Relaxed structures: Ga3AlSb4

One point defect at a time was put into Ga3AlSb4: Ga-on-Al antisite (site 1 of 2); Al-on-Ga antisite (site 4 of 4); Sb vacancy (site 1 of 6). The perfect cell has 32 atoms. Its lattice was held, and the atoms relaxed.

A neutral Ga-on-Al antisite (site 1 of 2) in Ga3AlSb4 (Cm), 32-atom cell, relaxed in PBEsol:
32
Lattice="0 -8.6295 -0.0079 7.1145 -0.0069 7.4636 -7.1126 -0.0069 7.4677" pbc="T T T"
Ga 0.001 -6.473 1.233
Ga 0.001 -2.159 1.237
Sb 0.9 -4.317 2.474
Sb 0.888 -0.002 2.487
Sb -2.668 -4.319 4.991
Al 0.001 -4.319 4.973
Sb 4.443 -4.319 4.98
Sb -2.666 -0.005 4.982
Ga -0.007 -0.005 4.977
Sb 4.441 -0.005 4.972
Ga -3.562 -6.479 6.227
Sb 0.896 -6.487 6.219
Ga 3.552 -6.484 6.218
Ga -3.562 -2.162 6.231
Sb 0.896 -2.154 6.223
Ga 3.552 -2.157 6.222
Sb -2.665 -6.486 8.711
Ga -0.008 -6.485 8.7
Sb 4.458 -6.485 8.7
Sb -2.665 -2.16 8.715
Ga -0.008 -2.16 8.704
Sb 4.458 -2.161 8.704
Sb 0.875 -4.324 9.946
Sb 0.904 -0.009 9.941
Ga -3.553 -4.324 9.953
Al 3.547 -4.324 9.954
Ga -3.57 -0.009 9.958
Ga 3.564 -0.009 9.951
Ga -0.012 -4.326 12.438
Al 0 -0.011 12.437
Sb 0.897 -6.476 13.681
Sb 0.897 -2.178 13.685

A neutral Al-on-Ga antisite (site 4 of 4) in Ga3AlSb4 (Cm), 32-atom cell, relaxed in PBEsol:
32
Lattice="0 -8.6295 -0.0079 7.1145 -0.0069 7.4636 -7.1126 -0.0069 7.4677" pbc="T T T"
Ga -0.007 -6.471 1.232
Ga -0.006 -2.16 1.236
Sb 0.897 -4.315 2.47
Sb 0.872 -0.004 2.485
Sb -2.664 -4.321 4.986
Al 0.005 -4.32 4.97
Sb 4.443 -4.317 4.976
Sb -2.67 -0.004 4.986
Ga -0.014 -0.007 4.974
Sb 4.45 -0.007 4.984
Ga -3.569 -6.474 6.222
Sb 0.905 -6.489 6.204
Ga 3.559 -6.482 6.218
Ga -3.559 -2.168 6.229
Sb 0.896 -2.153 6.221
Ga 3.55 -2.159 6.225
Sb -2.67 -6.476 8.704
Al -0.001 -6.482 8.698
Sb 4.453 -6.483 8.703
Sb -2.659 -2.168 8.711
Ga -0.004 -2.163 8.704
Sb 4.456 -2.163 8.704
Sb 0.909 -0.018 9.947
Ga -3.559 -4.322 9.951
Sb 0.882 -4.314 9.956
Al 3.548 -4.321 9.956
Al -3.573 -0.008 9.959
Ga 3.567 -0.013 9.954
Ga -0.013 -4.32 12.444
Al 0.006 -0.016 12.442
Sb 0.893 -6.475 13.681
Sb 0.901 -2.179 13.692

A neutral Sb vacancy (site 1 of 6) in Ga3AlSb4 (Cm), 32-atom cell, relaxed in PBEsol:
31
Lattice="0 -8.6295 -0.0079 7.1145 -0.0069 7.4636 -7.1126 -0.0069 7.4677" pbc="T T T"
Ga -0.117 -6.398 1.237
Ga 0.013 -2.258 1.351
Sb 0.9 -8.592 2.414
Sb 0.863 -4.431 2.767
Ga -0.181 -0.563 4.724
Sb 4.453 -4.234 4.932
Sb 4.33 -8.418 5.027
Sb -2.345 -4.412 5.025
Sb -2.747 -0.02 4.955
Al 0.47 -4.971 5.591
Ga 3.037 -6.223 6.091
Ga -3.499 -2.268 6.19
Ga 3.609 -2.058 6.184
Ga -3.552 -6.419 6.251
Sb 0.955 -2.356 6.301
Ga 0.079 -6.198 8.251
Sb 4.298 -6.414 8.546
Sb -2.596 -6.445 8.701
Sb -2.648 -2.166 8.697
Sb 4.46 -2.14 8.708
Ga 0.029 -2.062 8.787
Sb 0.832 -8.391 9.804
Al -3.516 -8.622 9.95
Ga 3.508 -8.58 9.873
Ga -3.596 -4.316 9.917
Sb 0.919 -4.267 9.964
Al 3.623 -4.31 10.032
Al -0.06 -8.581 12.402
Ga -0.014 -4.315 12.465
Sb 0.9 -6.461 13.704
Sb 0.922 -2.171 13.718
